Triclinic MgCd3ZnS3Se2 from first principles

MgCd3ZnS3Se2 was built from Cd4ZnS3Se2 (Cm; itself made from CdS by substitution) by replacing 25% of the Cd by Mg in an ordered pattern, then rearranging the Mg and Cd atoms into a pattern of space group P1.

HSE06: hybrid DFT (our DFT code), gave the structure
r2SCAN: meta-GGA DFT (our DFT code), relaxed for itself

Computing times, on virtual CPUs of a shared AMD EPYC server
Method | k-points | One run
HSE06 (our DFT code) | 3×3×2 | 4.4 min on 4 CPUs
r2SCAN (our DFT code) | 3×3×2 | 2.6 min on 2 CPUs
TASK (GPAW) | 3×3×2 | not given
r2SCAN+SOC (our DFT code) | 3×3×2 | 5.8 min on 6 CPUs
HISS (our DFT code) | 2×2×1 | 89 s on 2 CPUs
One run is the wall time to compute the 20-atom cell from scratch, at fixed geometry with those k-points, plus any analysis of its bands, orbitals and charges, which differs between methods.

The formation energy's elemental references include the S8 molecule.

Property | HSE06 | r2SCAN
Band gap (eV) | 2.16 | 1.69
Formation energy (eV/atom) | −0.943 | −0.972
Volume per atom (Å³) | 24.99 | 24.81
Harmonic-mean electron mass (m_e) | n/a | 0.168

In HSE06 the gap is direct in this ordered cell. PBEsol in our DFT code disagrees on the band gap, giving 1.12 eV. TASK in the program GPAW disagrees on the band gap, giving 2.72 eV.

At 0 K, the machine-learned potential SevenNet-0 finds no imaginary vibration in a supercell of 80 atoms.

Triclinic, P1 (No. 1), with a = 7.187 Å, b = 8.237 Å, c = 9.238 Å, α = 102.9°, β = 97.4°, γ = 106.6°
S (0.163, 0.176, 0.567), (0.166, 0.689, 0.565), (0.538, 0.976, 0.340), (0.546, 0.465, 0.337), (0.359, 0.074, 0.937), (0.351, 0.570, 0.930)
Zn (0.390, 0.296, 0.802), (0.390, 0.799, 0.802)
Se (0.965, 0.784, 0.169), (0.946, 0.276, 0.163), (0.730, 0.869, 0.750), (0.730, 0.371, 0.750)
Cd (0.013, 0.002, 0.997), (0.010, 0.502, 0.999), (0.798, 0.096, 0.587), (0.801, 0.597, 0.586), (0.215, 0.408, 0.419), (0.587, 0.696, 0.189)
Mg (0.220, 0.911, 0.422), (0.582, 0.192, 0.191)